Computed properties of CaSn2CuO4 (P4mm)

This crystal was built from MgSn2ZnO4 (P4mm; itself made from SnO by substitution) by replacing Zn by Cu, then replacing Mg by Ca.

How was it computed?
We optimised the atoms and lattice with plane-wave r2SCAN+D3(BJ) in our DFT code, keeping the symmetry.

Computing times, on virtual CPUs of a shared Intel Xeon (Granite Rapids) server
Method | k-points | One run
r2SCAN+D3(BJ) (our DFT code) | 9×9×5 | 50 s on 1 CPU
r2SCAN+D3(BJ) (VASP) | 9×9×5 | not given
r2SCAN (our DFT code) | 9×9×5 | 45 s on 1 CPU
One run is the wall time to compute the 8-atom cell from scratch, at fixed geometry with those k-points, plus any analysis of its bands, orbitals and charges, which differs between methods.

A machine-learned potential finds that this structure, once disturbed, distorts and gains at least 13 meV per atom. The density of states is a broadened average over interpolated bands, and can be 20% or more from the value at the Fermi level itself.

What does the calculation predict?
Method | Formation energy (eV/atom) | Volume per atom (Å³) | Density of states at E_F (states/eV per atom)
r2SCAN+D3(BJ) | −1.622 | 14.45 | 0.30

It has no band gap in r2SCAN+D3(BJ), and the states at the Fermi level are mainly O p, Cu d and Sn s.

Where are the atoms?
Tetragonal, P4mm (No. 99), with a = 3.853 Å, c = 7.790 Å
O 2c (0, 1/2, 0.933), 2c (0, 1/2, 0.522)
Ca 1a (0, 0, 0.673)
Cu 1b (1/2, 1/2, 0.912)
Sn 1a (0, 0, 0.102), 1b (1/2, 1/2, 0.403)